Relaxed structures: Ni2Sn3

The outermost plane of Ni on both faces of a (0001) film of Ni2Sn3 was replaced by Co, Pd or Au. The film has 20 atoms in its cell. They relaxed, at the in-plane lattice that an earlier step gave it.

A (0001) film of Ni2Sn3, about 11 Å thick, relaxed in PBEsol:
20
Lattice="6.372 0 0 -3.186 5.5183 0 0 0 23.713" pbc="T T F"
Ni 0 0 6.757
Sn 4.077 0.133 7.784
Sn 1.263 1.921 7.784
Sn 4.219 3.464 7.784
Ni 0 0 9.103
Ni 0 3.679 9.148
Sn 2.102 0.118 10.479
Sn 5.219 1.761 10.479
Sn 2.238 3.639 10.479
Ni 0 3.679 11.715
Ni 3.186 1.839 11.998
Sn 0.948 1.879 13.234
Sn -2.033 3.757 13.234
Sn 1.084 5.4 13.234
Ni 0 0 14.609
Ni 3.186 1.839 14.565
Sn -1.033 2.054 15.929
Sn 1.923 3.597 15.929
Sn -0.891 5.386 15.929
Ni 0 0 16.956

A (0001) film of Ni2Sn3, about 11 Å thick, with Co for the outermost Ni, spin-polarized, relaxed in PBEsol:
20
Lattice="6.372 0 0 -3.186 5.5183 0 0 0 23.1981" pbc="T T F"
Co 0 0 6.536
Sn 4.057 0.115 7.512
Sn 1.257 1.947 7.512
Sn 4.244 3.456 7.512
Ni 0 0 8.83
Ni 0 3.679 8.908
Sn 2.093 0.111 10.228
Sn 5.229 1.758 10.228
Sn 2.235 3.65 10.228
Ni 0 3.679 11.474
Ni 3.186 1.839 11.724
Sn 0.951 1.868 12.97
Sn -2.043 3.761 12.97
Sn 1.092 5.408 12.97
Ni 3.186 1.839 14.29
Ni 0 0 14.368
Sn -1.058 2.062 15.687
Sn 1.929 3.571 15.687
Sn -0.871 5.403 15.687
Co 0 0 16.662

A (0001) film of Ni2Sn3, about 11 Å thick, with Pd for the outermost Ni, relaxed in PBEsol:
20
Lattice="6.372 0 0 -3.186 5.5183 0 0 0 23.1981" pbc="T T F"
Pd 0 0 6.289
Sn 4.053 0.141 7.542
Sn 1.281 1.937 7.542
Sn 4.223 3.44 7.542
Ni 0 0 8.821
Ni 0 3.679 8.902
Sn 2.088 0.12 10.227
Sn 5.225 1.748 10.227
Sn 2.246 3.651 10.227
Ni 0 3.679 11.457
Ni 3.186 1.839 11.741
Sn 0.94 1.868 12.971
Sn -2.039 3.77 12.971
Sn 1.098 5.399 12.971
Ni 3.186 1.839 14.296
Ni 0 0 14.377
Sn -1.037 2.079 15.656
Sn 1.905 3.581 15.656
Sn -0.867 5.377 15.656
Pd 0 0 16.909

A (0001) film of Ni2Sn3, about 11 Å thick, with Au for the outermost Ni, relaxed in PBEsol:
20
Lattice="6.372 0 0 -3.186 5.5183 0 0 0 23.1981" pbc="T T F"
Au 0 0 6.273
Sn 3.952 0.141 7.528
Sn 1.332 2.025 7.528
Sn 4.274 3.352 7.528
Ni 0 0 8.833
Ni 0 3.679 8.927
Sn 2.068 0.118 10.238
Sn 5.236 1.732 10.238
Sn 2.254 3.668 10.238
Ni 0 3.679 11.471
Ni 3.186 1.839 11.727
Sn 0.932 1.85 12.96
Sn -2.05 3.786 12.96
Sn 1.118 5.401 12.96
Ni 3.186 1.839 14.271
Ni 0 0 14.365
Sn -1.088 2.166 15.67
Sn 1.854 3.493 15.67
Sn -0.766 5.377 15.67
Au 0 0 16.925
